Hf2Pt2S6TeSe (P1)

Hf2Pt2S6TeSe was derived from TiPtS3Se (Cm; itself made from PtS2 by substitution) by replacing 50% of the Se by Te in an ordered pattern, then replacing Ti by Hf.

Structure relaxed by r2SCAN+D3(BJ) in our DFT code. Also run on that structure: the hybrid HSE06+D3(BJ) (our DFT code). Relaxed separately: rVV10 (our DFT code).

Computing times, on virtual CPUs of a shared AMD EPYC server
Method | k-points | One run
r2SCAN+D3(BJ) (our DFT code) | 6×6×5 | 3.9 min on 2 CPUs
r2SCAN+D3(BJ) (VASP) | 6×6×5 | not given
rVV10 (our DFT code) | 6×6×5 | 2.5 min on 2 CPUs
r2SCAN (our DFT code) | 6×6×5 | 2.5 min on 4 CPUs
r2SCAN50 (VASP) | 3×3×3 | not given
HSE06+D3(BJ) (our DFT code) | 6×6×5 | 2.5 min on 8 CPUs
One run is the wall time to compute the 12-atom cell from scratch, at fixed geometry with those k-points, plus any analysis of its bands, orbitals and charges, which differs between methods.

Spin-orbit coupling is left out of the properties listed below, though the crystal holds Pt and Te. The formation energy's elemental references include the S8 molecule.

The crystal is triclinic, P1 (No. 1), with a = 6.654 Å, b = 7.095 Å, c = 7.095 Å, α = 61.7°, β = 79.2°, γ = 62.2°. Its sites are S (0.781, 0.260, 0.148), (0.781, 0.757, 0.652), (0.251, 0.221, 0.342), (0.250, 0.718, 0.845), (0.745, 0.295, 0.667), (0.724, 0.802, 0.167); Hf (0.984, 0.530, 0.023), (0.992, 0.020, 0.516); Te (0.270, 0.197, 0.832); Se (0.236, 0.712, 0.328); Pt (0.993, 0.991, 0.992), (0.994, 0.496, 0.488).

Method | Band gap (eV) | Formation energy (eV/atom) | Volume per atom (Å³) | Harmonic-mean electron mass (m_e)
r2SCAN+D3(BJ) | 0.47 | −1.063 | 21.73 | n/a
HSE06+D3(BJ) | 0.84 | n/a | n/a | 0.356
rVV10 | 0.13 | −0.942 | 22.32 | n/a

In r2SCAN+D3(BJ) the gap is indirect; the valence edge is mainly S p and Te p. r2SCAN50 typically makes a semiconductor's gap 2.2 eV too wide. The hybrid r2SCAN50 in the program VASP disagrees on the band gap, giving 2.81 eV.